Monoclinic CaTb3Mn4O12 from first principles

The starting structure is Materials Project mp-1227131.

VASP relaxed the atoms and the lattice in PBE+U, with PBE PAW potentials (O, Ca_pv, Mn_pv, Tb_3), a 520 eV cutoff, Gaussian smearing of 0.05 eV, U = 3.9 eV on Mn d and 4×3×4 k-points along the computed cell's own vectors. r2SCAN was run once at that geometry, with no U, from the same starting spins. The spins are collinear and spin–orbit coupling is left out, so no moment has an orbital part. An atom's moment is the part within a sphere round it, so the atoms' moments needn't add up to the cell's. In a test, such moments on V to Ni lay typically 0.2 to 0.4 μB from measured ordered moments. In a test, a search of spin orders like the one below ended with antiparallel spins for three in four known antiferromagnets, and with parallel ones for seven in eight ferromagnets.

Computing times, on virtual CPUs of a shared Intel Xeon server
Method | k-points | Work | Runs | Total CPU time
PBE+U (VASP) | 4×3×4 | 1 cell of 20 atoms, relaxed | 8 | 2.4 h
r2SCAN (VASP) | 4×3×4 | 1 cell of 20 atoms, fixed geometry | 1 | 34 min
A total includes any relaxation, mostly from another method's geometry, and further runs for band edges, spin states, other properties or references, whose cells and meshes can differ.

The 4f electrons of Tb are frozen in the core, as in Tb³⁺, so no computed moment includes theirs. By Hund's rules the free ion has 9 μB, from spin and orbit together, and a crystal's field can lower that. In a metal, r2SCAN tends to overstate moments. The PBE+U formation energy is against the pure elements, each relaxed by the same method but with no U on Mn. It includes the fitted corrections of Wang et al. (2021) that the Materials Project uses: −0.687 eV for each O and −1.668 eV for each Mn. In a test on known compounds, such values lay typically 0.05 eV per atom from measured enthalpies, and over 0.18 in one case of ten. It doesn't show whether the crystal is stable against other compounds.

The crystal is monoclinic (Pm). Its 20-atom cell in JSON:
{"lattice_angstrom": [[5.3378, 0.0, -0.0264], [0.0, 7.5777, 0.0], [-0.0828, 0.0, 5.6903]], "species": ["O", "O", "O", "O", "O", "O", "O", "O", "O", "O", "O", "O", "Ca", "Mn", "Mn", "Mn", "Mn", "Tb", "Tb", "Tb"], "fractional": [[0.606, 0.5, 0.0316], [0.9067, 0.5, 0.5345], [0.3943, 0.0, 0.9667], [0.1063, 0.0, 0.4684], [0.1989, 0.2963, 0.1791], [0.2985, 0.7016, 0.6998], [0.7894, 0.8041, 0.8121], [0.7026, 0.1918, 0.3028], [0.7894, 0.1959, 0.8121], [0.7026, 0.8082, 0.3028], [0.1989, 0.7037, 0.1791], [0.2985, 0.2984, 0.6998], [0.4861, 0.5, 0.4361], [0.0035, 0.252, 0.4985], [0.4978, 0.7487, 0.0023], [0.0035, 0.748, 0.4985], [0.4978, 0.2513, 0.0023], [0.0161, 0.5, 0.929], [0.52, 0.0, 0.573], [0.983, 0.0, 0.0712]]}

Spin moments in μB, without the 4f electrons of Tb, in the same order of atoms:
PBE+U: −0.05 −0.05 −0.05 −0.04 −0.02 −0.06 −0.01 −0.05 −0.01 −0.05 −0.02 −0.06 0.01 3.88 3.65 3.88 3.65 0.02 0.02 0.02
r2SCAN: 0.01 0.01 0.00 0.01 0.03 0.00 0.03 0.01 0.03 0.01 0.03 0.00 0.01 3.73 3.45 3.73 3.45 0.02 0.02 0.02

Property | Method and value
Net spin moment of the 20-atom cell, without the 4f electrons of Tb | PBE+U gives 15.00 μB, r2SCAN gives 15.00 μB
Formation energy | PBE+U gives −2.917 eV/atom
Volume | PBE+U gives 11.51 Å³ per atom

In PBE+U the state given has parallel spins, and no gap or one of under 0.1 eV. Its spins started with sizes of 5 μB on Mn. The crystal was first relaxed from a start with parallel spins, and two other patterns of signs were then tried at that geometry. The first state is the one given. The nearest other had antiparallel spins that cancel, and lay 62 meV per atom of Mn above it. An order that wasn't tried may lie lower. The relaxation kept the symmetry of the atoms and their starting spins. Any distortions of under 0.02 Å were then averaged out.